Computed properties of TiPt4Al3 (P4/mmm)

TiPt4Al3 was modelled from TiRu4Al3 (I4/mmm) by rearranging the Al and Ti atoms into a pattern of space group P4/mmm, then replacing Ru by Pt.

How was it computed?
r2SCAN: meta-GGA DFT (VASP), gave the structure
HSE06: hybrid DFT (VASP), at the r2SCAN geometry
PET-OMat-S: machine-learned potential, relaxed for itself

Computing times, on virtual CPUs of a shared Intel Xeon server
Method | k-points | One run
r2SCAN (VASP) | 7×7×13 | not given
r2SCAN (GPAW) | 7×7×13 | 2.9 min on 8 CPUs
mBEEF (VASP) | 7×7×13 | not given
MS2 (VASP) | 7×7×13 | not given
HSE06 (VASP) | 6×6×10 | not given
PET-OMat-S | n/a | under 1 s on 1 CPU
One run is the wall time to compute the 8-atom cell from scratch, at fixed geometry with those k-points, plus any analysis of its bands, orbitals and charges, which differs between methods. HSE06 (VASP) takes its exact exchange from every second k-point along each axis.

A machine-learned potential finds that this structure, once disturbed, distorts and gains at least 10 meV per atom. HSE06 tends to make a metal's bands too wide and its moments too large, so a GGA is often nearer to measurement. The density of states is a broadened average over interpolated bands, and can be 20% or more from the value at the Fermi level itself.

Where are the atoms?
data_TiPt4Al3
_symmetry_space_group_name_H-M 'P4/mmm'
_symmetry_Int_Tables_number 123
_cell_length_a 6.484
_cell_length_b 6.484
_cell_length_c 2.803
_cell_angle_alpha 90
_cell_angle_beta 90
_cell_angle_gamma 90
loop_
_atom_site_label
_atom_site_fract_x
_atom_site_fract_y
_atom_site_fract_z
Al1 0.5 0.5 0
Al2 0 0.5 0
Ti1 0 0 0
Pt1 0.2576 0.2576 0.5

What does the calculation predict?
Property | Method and value
Formation energy (eV/atom) | r2SCAN gives −1.014, PET-OMat-S gives −0.940
Volume per atom (Å³) | r2SCAN gives 14.73, PET-OMat-S gives 15.03
Bulk modulus (GPa) | PET-OMat-S gives 182
Density of states at E_F (states/eV per atom) | r2SCAN gives 0.44, HSE06 gives 0.32

It has no band gap in r2SCAN, and the states at the Fermi level are mainly Pt d and Ti d. It has none in HSE06 either.

What is known of its stability?
At 0 K, PET-OMat-S finds it unstable, with imaginary vibration at the zone centre (down to 51i cm⁻¹).